Relaxed structures: AlCu

The amount of Hg in AlCu was varied, by putting it in place of one Al atom (next to 3 Al and 8 Cu) in cells of 40, 20 and 10 atoms. In each cell the atoms and the lattice relaxed.

Hg substituting for Al (next to 3 Al and 8 Cu) in AlCu (C2/m), 5% Hg, relaxed in r2SCAN:
40
Lattice="-3.9247 4.0921 5.6348 3.9247 4.0921 -5.6348 -8.0752 -4.0921 -5.6652" pbc="T T T"
Cu -4.634 0 -8.827
Cu -1.6 2.106 -8.192
Cu -4.112 2.11 -7.222
Hg -2.561 0 -6.929
Al -5.615 0 -6.517
Al 0.382 2.065 -6.481
Cu -2.062 2.152 -5.596
Al -4.54 2.066 -4.823
Al 1.462 4.092 -4.795
Al -7.548 -2.044 -4.315
Al -7.548 2.044 -4.315
Al -1.524 4.092 -4.214
Cu -6.063 0 -4.13
Cu -0.059 2.041 -4.081
Cu -6.066 4.092 -4.141
Cu -8.523 0 -3.179
Cu -2.538 2.043 -3.121
Al -4.027 0 -2.854
Al -4.042 4.092 -2.839
Cu -5.525 1.986 -2.557
Cu 0.457 4.092 -2.507
Cu -2.011 0 -1.553
Cu -8.037 1.982 -1.587
Cu -2.023 4.092 -1.553
Al -6.52 0 -1.389
Al -0.529 2.049 -1.365
Al -0.529 6.136 -1.365
Al -9.553 0 -0.891
Al -3.543 2.027 -0.847
Cu -5.987 1.94 0.039
Cu -0.004 4.092 -0.011
Al -8.465 2.026 0.812
Al -2.469 4.092 0.836
Al -5.469 4.092 1.375
Cu -3.984 2.052 1.554
Cu -6.463 2.049 2.514
Al -1.963 2.046 2.809
Al -1.963 6.138 2.809
Cu -3.482 4.092 3.12
Cu -3.923 4.092 5.624

Hg substituting for Al (next to 3 Al and 8 Cu) in AlCu (C2/m), 5% Hg, relaxed in PBEsol:
40
Lattice="-3.9083 4.0847 5.6158 3.9083 4.0847 -5.6158 -8.0608 -4.0847 -5.6595" pbc="T T T"
Cu -4.622 0 -8.804
Cu -1.614 2.101 -8.177
Cu -4.104 2.106 -7.219
Hg -2.569 0 -6.912
Al -5.61 0 -6.503
Al 0.363 2.062 -6.458
Cu -2.062 2.144 -5.585
Al -4.522 2.063 -4.82
Al 1.464 4.085 -4.784
Al -7.528 -2.041 -4.321
Al -7.528 2.041 -4.321
Al -1.525 4.085 -4.215
Cu -6.056 0 -4.117
Cu -0.069 2.037 -4.059
Cu -6.058 4.085 -4.126
Cu -8.497 0 -3.177
Cu -2.53 2.04 -3.11
Al -4.02 0 -2.85
Al -4.04 4.085 -2.828
Cu -5.522 1.984 -2.561
Cu 0.447 4.085 -2.504
Cu -2.005 0 -1.561
Cu -8.013 1.979 -1.603
Cu -2.015 4.085 -1.561
Al -6.507 0 -1.381
Al -0.534 2.045 -1.352
Al -0.534 6.125 -1.352
Al -9.536 0 -0.896
Al -3.546 2.022 -0.843
Cu -5.971 1.941 0.031
Cu -0.003 4.085 -0.012
Al -8.431 2.022 0.796
Al -2.452 4.085 0.827
Al -5.454 4.085 1.345
Cu -3.977 2.048 1.557
Cu -6.439 2.045 2.506
Al -1.955 2.042 2.8
Al -1.955 6.127 2.8
Cu -3.477 4.085 3.103
Cu -3.906 4.085 5.604

Hg substituting for Al (next to 3 Al and 8 Cu) in AlCu (C2/m), 5% Hg, relaxed in HSE06:
40
Lattice="-3.9379 4.1202 5.6751 3.9379 4.1202 -5.6751 -8.129 -4.1202 -5.7243" pbc="T T T"
Cu -4.675 0 -8.898
Cu -1.618 2.118 -8.269
Cu -4.144 2.126 -7.297
Hg -2.587 0 -6.985
Al -5.654 0 -6.57
Al 0.374 2.078 -6.525
Cu -2.083 2.165 -5.645
Al -4.573 2.078 -4.879
Al 1.462 4.12 -4.841
Al -7.601 -2.058 -4.378
Al -7.601 2.058 -4.378
Al -1.542 4.12 -4.265
Cu -6.106 0 -4.166
Cu -6.11 4.12 -4.172
Cu -0.068 2.055 -4.105
Cu -8.58 0 -3.213
Cu -2.559 2.057 -3.142
Al -4.053 0 -2.882
Al -4.067 4.12 -2.871
Cu -5.556 2.002 -2.594
Cu 0.459 4.12 -2.533
Cu -2.022 0 -1.577
Cu -8.082 1.994 -1.621
Cu -2.034 4.12 -1.576
Al -6.554 0 -1.395
Al -0.529 2.062 -1.36
Al -0.529 6.178 -1.36
Al -9.606 0 -0.902
Al -3.564 2.042 -0.849
Cu -6.021 1.956 0.03
Cu -0.004 4.12 -0.011
Al -8.511 2.042 0.796
Al -2.483 4.12 0.829
Al -5.503 4.12 1.357
Cu -4.006 2.066 1.57
Cu -6.496 2.063 2.533
Al -1.97 2.06 2.83
Al -1.97 6.18 2.83
Cu -3.496 4.12 3.133
Cu -3.936 4.12 5.665

Hg substituting for Al (next to 3 Al and 8 Cu) in AlCu (C2/m), 10% Hg, relaxed in r2SCAN:
20
Lattice="5.9995 -2.0649 0.0263 2.0848 2.0629 5.674 -3.9131 -4.1271 5.6483" pbc="T T T"
Cu 2.01 -0.002 1.545
Cu 5.493 -2.065 2.518
Cu 2.562 -2.125 3.125
Cu 0.05 -2.128 4.097
Al 1.559 -4.127 4.291
Hg 1.596 -0.001 4.393
Al -1.463 -4.107 4.801
Al 4.553 -2.092 4.833
Cu 2.091 -6.083 5.716
Cu 2.106 -2.173 5.713
Al -0.375 -2.087 6.504
Al 5.593 0.023 6.514
Al 2.635 -4.127 7.099
Al 2.624 -0.002 7.065
Cu 4.105 -2.062 7.23
Cu 1.63 -2.062 8.186
Al 0.122 -4.129 8.486
Al 0.14 -0.001 8.468
Cu -1.355 -2.003 8.779
Cu 2.124 -4.064 9.771

Hg substituting for Al (next to 3 Al and 8 Cu) in AlCu (C2/m), 10% Hg, relaxed in PBEsol:
20
Lattice="5.983 -2.0605 0.0379 2.0905 2.0599 5.6608 -3.891 -4.1174 5.6217" pbc="T T T"
Cu 2.002 -0.003 1.558
Cu 5.491 -2.06 2.529
Al 4.024 -0.001 2.845
Cu 2.553 -2.118 3.116
Cu 0.063 -2.122 4.071
Al 1.559 -4.118 4.295
Hg 1.59 0 4.385
Al -1.459 -4.096 4.788
Al 4.545 -2.088 4.833
Cu 2.098 -6.075 5.7
Cu 2.114 -2.162 5.696
Al -0.347 -2.083 6.479
Al 5.606 0.026 6.501
Al 2.632 0 7.026
Al 2.645 -4.117 7.069
Cu 4.103 -2.056 7.227
Cu 1.647 -2.056 8.168
Al 0.155 0.001 8.442
Cu -1.342 -1.998 8.745
Cu 2.143 -4.054 9.731

Hg substituting for Al (next to 3 Al and 8 Cu) in AlCu (C2/m), 10% Hg, relaxed in HSE06:
20
Lattice="6.0338 -2.0773 0.0316 2.103 2.0799 5.7259 -3.9311 -4.1529 5.6909" pbc="T T T"
Cu 2.02 -0.001 1.573
Cu 5.528 -2.077 2.557
Cu 2.581 -2.135 3.145
Cu 0.056 -2.142 4.124
Al 1.581 -4.153 4.347
Hg 1.609 0.002 4.434
Al -1.467 -4.134 4.851
Al 4.584 -2.101 4.887
Cu 2.108 -6.127 5.767
Cu 2.122 -2.179 5.763
Al -0.375 -2.097 6.549
Al 5.632 0.026 6.567
Al 2.651 -4.151 7.145
Al 2.64 0.002 7.107
Cu 4.133 -2.072 7.304
Cu 1.645 -2.071 8.266
Al 0.149 0.004 8.542
Al 0.132 -4.153 8.554
Cu -1.351 -2.013 8.846
Cu 2.148 -4.084 9.849

Hg substituting for Al (next to 3 Al and 8 Cu) in AlCu (C2/m), 20% Hg, relaxed in r2SCAN:
10
Lattice="0 -4.1491 0 6.0329 2.0746 0.0563 2.1248 2.0746 5.7642" pbc="T T T"
Cu 6.065 2.075 0.171
Al 3.539 -2.075 0.853
Al 0.569 -2.075 1.472
Cu 2.045 0 1.561
Cu 5.516 2.075 2.588
Al 4.082 0 2.86
Cu 2.633 -2.075 3.135
Cu 6.05 0 4.201
Hg 7.665 2.075 4.492
Al 4.58 2.075 4.914

Hg substituting for Al (next to 3 Al and 8 Cu) in AlCu (C2/m), 20% Hg, relaxed in PBEsol:
10
Lattice="0 -4.1427 0 6.0049 2.0713 0.0673 2.1256 2.0713 5.7443" pbc="T T T"
Cu 6.04 2.071 0.175
Al 3.543 -2.071 0.854
Al 0.566 -2.071 1.442
Cu 2.031 0 1.575
Cu 5.507 2.071 2.597
Al 4.061 0 2.866
Cu 2.611 -2.071 3.124
Cu 6.039 0 4.18
Hg 7.63 2.071 4.497
Al 4.564 2.071 4.909

Hg substituting for Al (next to 3 Al and 8 Cu) in AlCu (C2/m), 20% Hg, relaxed in HSE06:
10
Lattice="0 -4.1796 0 6.067 2.0898 0.0692 2.1486 2.0898 5.8147" pbc="T T T"
Cu 6.097 2.09 0.185
Al 3.557 -2.09 0.858
Al 0.57 -2.09 1.465
Cu 2.053 0 1.595
Cu 5.555 2.09 2.634
Al 4.114 0 2.885
Cu 2.659 -2.09 3.16
Cu 6.097 0 4.238
Hg 7.721 2.09 4.552
Al 4.615 2.09 4.974
